Relaxed structures: Hf3ZrO8

One point defect at a time was put into Hf3ZrO8: Hf vacancy (site 2 of 2); Zr-on-Hf antisite (site 2 of 2); Hf-on-Zr antisite. The perfect cell has 48 atoms. Its lattice was held, and the atoms relaxed.

A neutral Hf vacancy (site 2 of 2) in Hf3ZrO8 (I-42m), 48-atom cell, spin-polarized, relaxed in r2SCAN:
{"group": "I-4m2", "cell": {"a": 7.166, "c": 20.838}, "sites": [["Hf", "2a", 0, 0, 0], ["Hf", "2c", 0, 0.5, 0.25], ["Hf", "2d", 0, 0.5, 0.75], ["Hf", "16j", 0.247, 0.2503, 0.3749], ["O", "8i", 0, 0.2349, 0.0516], ["O", "8i", 0, 0.2481, 0.5533], ["O", "8i", 0, 0.2494, 0.1752], ["O", "8i", 0, 0.2503, 0.6741], ["O", "8i", 0, 0.2503, 0.2998], ["O", "8i", 0, 0.2508, 0.7995], ["O", "8i", 0, 0.2742, 0.9249], ["O", "8i", 0, 0.2799, 0.4225], ["Zr", "4e", 0, 0, 0.2494], ["Zr", "4f", 0, 0.5, 0.0058]]}

A neutral Hf vacancy (site 2 of 2) in Hf3ZrO8 (I-42m), 48-atom cell, spin-polarized, relaxed in PBE:
{"group": "I-4m2", "cell": {"a": 7.217, "c": 21.075}, "sites": [["Hf", "2b", 0, 0, 0.5], ["Hf", "2c", 0, 0.5, 0.25], ["Hf", "2d", 0, 0.5, 0.75], ["Hf", "16j", 0.2465, 0.2489, 0.8752], ["O", "8i", 0, 0.2403, 0.5498], ["O", "8i", 0, 0.2487, 0.674], ["O", "8i", 0, 0.2497, 0.1741], ["O", "8i", 0, 0.2501, 0.799], ["O", "8i", 0, 0.2512, 0.2987], ["O", "8i", 0, 0.2585, 0.0546], ["O", "8i", 0, 0.2601, 0.4237], ["O", "8i", 0, 0.2747, 0.9226], ["Zr", "4e", 0, 0, 0.2514], ["Zr", "4f", 0, 0.5, 0.5047]]}

A neutral Zr-on-Hf antisite (site 2 of 2) in Hf3ZrO8 (I-42m), 48-atom cell, relaxed in r2SCAN:
{"group": "I-4m2", "cell": {"a": 7.166, "c": 20.838}, "sites": [["Hf", "2a", 0, 0, 0], ["Hf", "2c", 0, 0.5, 0.25], ["Hf", "2d", 0, 0.5, 0.75], ["Hf", "16j", 0.2498, 0.2499, 0.8749], ["O", "8i", 0, 0.2488, 0.9239], ["O", "8i", 0, 0.2489, 0.0493], ["O", "8i", 0, 0.2496, 0.674], ["O", "8i", 0, 0.2497, 0.174], ["O", "8i", 0, 0.2501, 0.5496], ["O", "8i", 0, 0.2506, 0.4238], ["O", "8i", 0, 0.2514, 0.2992], ["O", "8i", 0, 0.2515, 0.7993], ["Zr", "2b", 0, 0, 0.5], ["Zr", "4e", 0, 0, 0.25], ["Zr", "4f", 0, 0.5, 0.0002]]}

A neutral Zr-on-Hf antisite (site 2 of 2) in Hf3ZrO8 (I-42m), 48-atom cell, relaxed in PBE:
{"group": "I-4m2", "cell": {"a": 7.217, "c": 21.075}, "sites": [["Hf", "2b", 0, 0, 0.5], ["Hf", "2c", 0, 0.5, 0.25], ["Hf", "2d", 0, 0.5, 0.75], ["Hf", "16j", 0.2499, 0.2499, 0.375], ["O", "8i", 0, 0.2483, 0.4232], ["O", "8i", 0, 0.2495, 0.5484], ["O", "8i", 0, 0.2499, 0.9231], ["O", "8i", 0, 0.2503, 0.0486], ["O", "8i", 0, 0.2505, 0.7984], ["O", "8i", 0, 0.2506, 0.2984], ["O", "8i", 0, 0.2508, 0.1732], ["O", "8i", 0, 0.2508, 0.6732], ["Zr", "2a", 0, 0, 0], ["Zr", "4e", 0, 0, 0.25], ["Zr", "4f", 0, 0.5, 0.5002]]}

A neutral Hf-on-Zr antisite in Hf3ZrO8 (I-42m), 48-atom cell, relaxed in r2SCAN:
{"group": "I-4m2", "cell": {"a": 7.166, "c": 20.838}, "sites": [["Hf", "2b", 0, 0, 0.5], ["Hf", "4e", 0, 0, 0.25], ["Hf", "4f", 0, 0.5, 0.5003], ["Hf", "16j", 0.2498, 0.2499, 0.3751], ["O", "8i", 0, 0.2485, 0.7992], ["O", "8i", 0, 0.2486, 0.2993], ["O", "8i", 0, 0.2492, 0.424], ["O", "8i", 0, 0.25, 0.5489], ["O", "8i", 0, 0.2504, 0.1738], ["O", "8i", 0, 0.2504, 0.6738], ["O", "8i", 0, 0.2511, 0.9239], ["O", "8i", 0, 0.2511, 0.0492], ["Zr", "2a", 0, 0, 0], ["Zr", "2c", 0, 0.5, 0.25], ["Zr", "2d", 0, 0.5, 0.75]]}

A neutral Hf-on-Zr antisite in Hf3ZrO8 (I-42m), 48-atom cell, relaxed in PBE:
{"group": "I-4m2", "cell": {"a": 7.217, "c": 21.075}, "sites": [["Hf", "2a", 0, 0, 0], ["Hf", "4e", 0, 0, 0.25], ["Hf", "4f", 0, 0.5, 0.0003], ["Hf", "16j", 0.2499, 0.2499, 0.125], ["O", "8i", 0, 0.2492, 0.6731], ["O", "8i", 0, 0.2492, 0.1731], ["O", "8i", 0, 0.2494, 0.2984], ["O", "8i", 0, 0.2495, 0.7984], ["O", "8i", 0, 0.2497, 0.0482], ["O", "8i", 0, 0.2501, 0.9233], ["O", "8i", 0, 0.2505, 0.5484], ["O", "8i", 0, 0.2517, 0.4232], ["Zr", "2b", 0, 0, 0.5], ["Zr", "2c", 0, 0.5, 0.25], ["Zr", "2d", 0, 0.5, 0.75]]}
